Relaxed structures: Cs2O

In Cs2O, one O atom in 8 was replaced by H, N or Cl. All runs used one cell of 24 atoms, in which the atoms and the lattice relaxed.

Cs2O (Pnnm), relaxed in PBEsol:
{"group": "Pnnm", "cell": {"a": 6.378, "b": 7.064, "c": 4.202}, "sites": [["Cs", "4g", 0.0921, 0.2435, 0.5], ["O", "2a", 0, 0, 0]]}

Cs2O (Pnnm), relaxed in r2SCAN:
{"group": "Pnnm", "cell": {"a": 6.403, "b": 7.183, "c": 4.281}, "sites": [["Cs", "4g", 0.0889, 0.2437, 0.5], ["O", "2a", 0, 0, 0]]}

H substituting for O in Cs2O (Pnnm), 1 in 8, relaxed in PBEsol:
{"group": "C2/m", "cell": {"a": 13.989, "b": 16.852, "c": 9.834, "beta": 133.88}, "sites": [["Cs", "4i", 0.1773, 0.5, 0.639], ["Cs", "4i", 0.181, 0, 0.6584], ["Cs", "8j", 0.026, 0.1333, 0.8333], ["Cs", "8j", 0.0338, 0.3765, 0.8519], ["Cs", "8j", 0.1821, 0.2546, 0.6517], ["H", "2a", 0, 0, 0], ["O", "2b", 0, 0.5, 0], ["O", "4g", 0, 0.2477, 0], ["O", "4h", 0, 0.1301, 0.5], ["O", "4h", 0, 0.3804, 0.5]]}

N substituting for O in Cs2O (Pnnm), 1 in 8, spin-polarized, relaxed in PBEsol:
{"group": "C2/m", "cell": {"a": 12.594, "b": 16.904, "c": 9.156, "beta": 128.56}, "sites": [["Cs", "4i", 0.1556, 0.5, 0.7367], ["Cs", "4i", 0.1567, 0, 0.7406], ["Cs", "8j", 0.0852, 0.3754, 0.2467], ["Cs", "8j", 0.0857, 0.1285, 0.2526], ["Cs", "8j", 0.1591, 0.2509, 0.7405], ["N", "2a", 0, 0, 0], ["O", "2b", 0, 0.5, 0], ["O", "4g", 0, 0.25, 0], ["O", "4h", 0, 0.1264, 0.5], ["O", "4h", 0, 0.3734, 0.5]]}

Cl substituting for O in Cs2O (Pnnm), 1 in 8, relaxed in PBEsol:
{"group": "C2/m", "cell": {"a": 14.077, "b": 17.007, "c": 9.946, "beta": 133.56}, "sites": [["Cl", "2a", 0, 0, 0], ["Cs", "4i", 0.1669, 0.5, 0.609], ["Cs", "4i", 0.1755, 0, 0.646], ["Cs", "8j", 0.042, 0.3792, 0.8634], ["Cs", "8j", 0.0498, 0.1485, 0.8473], ["Cs", "8j", 0.1803, 0.2556, 0.637], ["O", "2b", 0, 0.5, 0], ["O", "4g", 0, 0.2535, 0], ["O", "4h", 0, 0.132, 0.5], ["O", "4h", 0, 0.3775, 0.5]]}

Cl substituting for O in Cs2O (Pnnm), 1 in 8, relaxed in r2SCAN:
{"group": "C2/m", "cell": {"a": 14.216, "b": 17.353, "c": 10.034, "beta": 133.78}, "sites": [["Cl", "2a", 0, 0, 0], ["Cs", "4i", 0.1668, 0.5, 0.6071], ["Cs", "4i", 0.1777, 0, 0.6496], ["Cs", "8j", 0.0416, 0.3791, 0.862], ["Cs", "8j", 0.0478, 0.1484, 0.8434], ["Cs", "8j", 0.1824, 0.256, 0.6412], ["O", "2b", 0, 0.5, 0], ["O", "4g", 0, 0.2536, 0], ["O", "4h", 0, 0.1321, 0.5], ["O", "4h", 0, 0.3779, 0.5]]}
